Relaxed structures: RbHg2ScTe4

Shear strain was applied to RbHg2ScTe4 between [010] and [100]. The strain is the decrease of the right angle between them, in hundredths of a radian. Indices refer to the conventional cell of the ordered crystal (I222). Only the atoms relaxed in the strained cells.

RbHg2ScTe4 (I222), relaxed in HSE06 (VASP):
{"group": "I222", "cell": {"a": 7.311, "b": 9.199, "c": 9.727}, "sites": [["Hg", "4j", 0, 0.5, 0.1685], ["Rb", "2a", 0, 0, 0], ["Sc", "2c", 0, 0, 0.5], ["Te", "8k", 0.2161, 0.1803, 0.3325]]}

RbHg2ScTe4 (I222), relaxed in rev-vdW-DF2 (VASP):
{"group": "I222", "cell": {"a": 7.275, "b": 8.969, "c": 9.302}, "sites": [["Hg", "4j", 0, 0.5, 0.1703], ["Rb", "2a", 0, 0, 0], ["Sc", "2c", 0, 0, 0.5], ["Te", "8k", 0.2129, 0.1904, 0.3273]]}

RbHg2ScTe4 (I222), +0.75% shear strain between [010] and [100], relaxed in HSE06 (VASP):
{"group": "C2", "cell": {"a": 11.706, "b": 9.721, "c": 7.309, "beta": 128.2}, "sites": [["Hg", "2b", 0, 0.3318, 0.5], ["Hg", "2b", 0, 0.6689, 0.5], ["Rb", "2a", 0, 0.9997, 0], ["Sc", "2a", 0, 0.4995, 0], ["Te", "4c", 0.1801, 0.6676, 0.9629], ["Te", "4c", 0.1807, 0.3325, 0.3955]]}

RbHg2ScTe4 (I222), +0.75% shear strain between [010] and [100], relaxed in PBEsol (GPAW):
{"group": "C2", "cell": {"a": 11.345, "b": 9.306, "c": 7.151, "beta": 128.64}, "sites": [["Hg", "2b", 0, 0.3333, 0.5], ["Hg", "2b", 0, 0.6678, 0.5], ["Rb", "2a", 0, 0.9996, 0], ["Sc", "2a", 0, 0.4993, 0], ["Te", "4c", 0.1902, 0.674, 0.9769], ["Te", "4c", 0.1909, 0.3261, 0.402]]}

RbHg2ScTe4 (I222), +0.75% shear strain between [010] and [100], relaxed in r2SCAN (VASP):
{"group": "C2", "cell": {"a": 11.643, "b": 9.589, "c": 7.34, "beta": 128.65}, "sites": [["Hg", "2b", 0, 0.3334, 0.5], ["Hg", "2b", 0, 0.6675, 0.5], ["Rb", "2a", 0, 0.9996, 0], ["Sc", "2a", 0, 0.4994, 0], ["Te", "4c", 0.1829, 0.6693, 0.9656], ["Te", "4c", 0.1836, 0.3308, 0.3989]]}

RbHg2ScTe4 (I222), +1.5% shear strain between [010] and [100], relaxed in HSE06 (VASP):
{"group": "C2", "cell": {"a": 11.664, "b": 9.721, "c": 7.309, "beta": 127.94}, "sites": [["Hg", "2b", 0, 0.3321, 0.5], ["Hg", "2b", 0, 0.6694, 0.5], ["Rb", "2a", 0, 0.9993, 0], ["Sc", "2a", 0, 0.499, 0], ["Te", "4c", 0.1797, 0.6677, 0.9614], ["Te", "4c", 0.1809, 0.3325, 0.3946]]}

RbHg2ScTe4 (I222), +1.5% shear strain between [010] and [100], relaxed in PBEsol (GPAW):
{"group": "C2", "cell": {"a": 11.304, "b": 9.306, "c": 7.151, "beta": 128.38}, "sites": [["Hg", "2b", 0, 0.3336, 0.5], ["Hg", "2b", 0, 0.6681, 0.5], ["Rb", "2a", 0, 0.9993, 0], ["Sc", "2a", 0, 0.4986, 0], ["Te", "4c", 0.1898, 0.674, 0.9755], ["Te", "4c", 0.1913, 0.3261, 0.4014]]}

RbHg2ScTe4 (I222), +1.5% shear strain between [010] and [100], relaxed in r2SCAN (VASP):
{"group": "C2", "cell": {"a": 11.6, "b": 9.589, "c": 7.34, "beta": 128.39}, "sites": [["Hg", "2b", 0, 0.3333, 0.5], ["Hg", "2b", 0, 0.6674, 0.5], ["Rb", "2a", 0, 0.9995, 0], ["Sc", "2a", 0, 0.4989, 0], ["Te", "4c", 0.1825, 0.6695, 0.9641], ["Te", "4c", 0.184, 0.331, 0.3983]]}

RbHg2ScTe4 (I222), +2.25% shear strain between [010] and [100], relaxed in HSE06 (VASP):
{"group": "C2", "cell": {"a": 11.621, "b": 9.721, "c": 7.309, "beta": 127.68}, "sites": [["Hg", "2b", 0, 0.3323, 0.5], ["Hg", "2b", 0, 0.6695, 0.5], ["Rb", "2a", 0, 0.999, 0], ["Sc", "2a", 0, 0.4985, 0], ["Te", "4c", 0.1794, 0.6678, 0.9599], ["Te", "4c", 0.1812, 0.3326, 0.3937]]}

RbHg2ScTe4 (I222), +2.25% shear strain between [010] and [100], relaxed in PBEsol (GPAW):
{"group": "C2", "cell": {"a": 11.262, "b": 9.306, "c": 7.151, "beta": 128.12}, "sites": [["Hg", "2b", 0, 0.3341, 0.5], ["Hg", "2b", 0, 0.6684, 0.5], ["Rb", "2a", 0, 0.999, 0], ["Sc", "2a", 0, 0.4979, 0], ["Te", "4c", 0.1894, 0.674, 0.9741], ["Te", "4c", 0.1917, 0.3263, 0.4008]]}

RbHg2ScTe4 (I222), +2.25% shear strain between [010] and [100], relaxed in r2SCAN (VASP):
{"group": "C2", "cell": {"a": 11.557, "b": 9.589, "c": 7.34, "beta": 128.13}, "sites": [["Hg", "2b", 0, 0.3338, 0.5], ["Hg", "2b", 0, 0.6677, 0.5], ["Rb", "2a", 0, 0.9991, 0], ["Sc", "2a", 0, 0.4982, 0], ["Te", "4c", 0.1822, 0.6695, 0.9627], ["Te", "4c", 0.1844, 0.3311, 0.3976]]}

RbHg2ScTe4 (I222), +2.25% shear strain between [010] and [100], relaxed in rev-vdW-DF2 (VASP):
{"group": "C2", "cell": {"a": 11.421, "b": 9.302, "c": 7.275, "beta": 128.27}, "sites": [["Hg", "2b", 0, 0.3304, 0.5], ["Hg", "2b", 0, 0.6708, 0.5], ["Rb", "2a", 0, 0.9992, 0], ["Sc", "2a", 0, 0.498, 0], ["Te", "4c", 0.1892, 0.673, 0.9734], ["Te", "4c", 0.1916, 0.3278, 0.4015]]}
